Computed properties of Mg6PdIn2 (P-62m)

This crystal was derived from Mg6RhIn2 (P-62m) by replacing Rh by Pd.

Method
The geometry is from r2SCAN (our DFT code, 500 eV cutoff) under symmetry constraints. Values from PBEsol (our DFT code) and the machine-learned potential MACE-MPA-0 follow a separate relaxation.

Computing times, on virtual CPUs of a shared AMD EPYC server
Method | k-points | One run
r2SCAN (our DFT code) | 5×5×10 | 71 s on 1 CPU
r2SCAN (VASP) | 5×5×10 | not given
PBEsol (our DFT code) | 5×5×10 | 46 s on 1 CPU
MS1 (VASP) | 5×5×10 | not given
HSE06 (our DFT code) | 5×5×10 | 62 s on 8 CPUs
MACE-MPA-0 | n/a | under 1 s on 1 CPU
One run is the wall time to compute the 9-atom cell from scratch, at fixed geometry with those k-points, plus any analysis of its bands, orbitals and charges, which differs between methods.

The density of states is a broadened average over interpolated bands, and can be 20% or more from the value at the Fermi level itself.

Structure
The crystal is hexagonal (P-62m). Its primitive cell in POSCAR format:
Mg6PdIn2
1.0
8.0389 0 0
-4.0195 6.9619 0
0 0 3.4003
Mg Pd In
6 1 2
Direct
0.3656 0 0
0.6344 0.6344 0
0 0.3656 0
0.7429 0 0.5
0.2571 0.2571 0.5
0 0.7429 0.5
0 0 0
0.3333 0.6667 0.5
0.6667 0.3333 0.5

Properties
Formation energy (eV/atom): r2SCAN gives −0.282, PBEsol gives −0.267, MACE-MPA-0 gives −0.260
Volume per atom (Å³): r2SCAN gives 21.14, PBEsol gives 20.95, MACE-MPA-0 gives 21.61
Bulk modulus (GPa): PBEsol gives 47, MACE-MPA-0 gives 40
Density of states at E_F (states/eV per atom): r2SCAN gives 0.32, PBEsol gives 0.34
Highest phonon at Γ (cm⁻¹): PBEsol gives 250, MACE-MPA-0 gives 217

It has no band gap in r2SCAN. It has none in HSE06 either.

Stability
At 0 K, PBEsol finds an imaginary vibration in a supercell of 144 atoms, which may only come from too few k-points.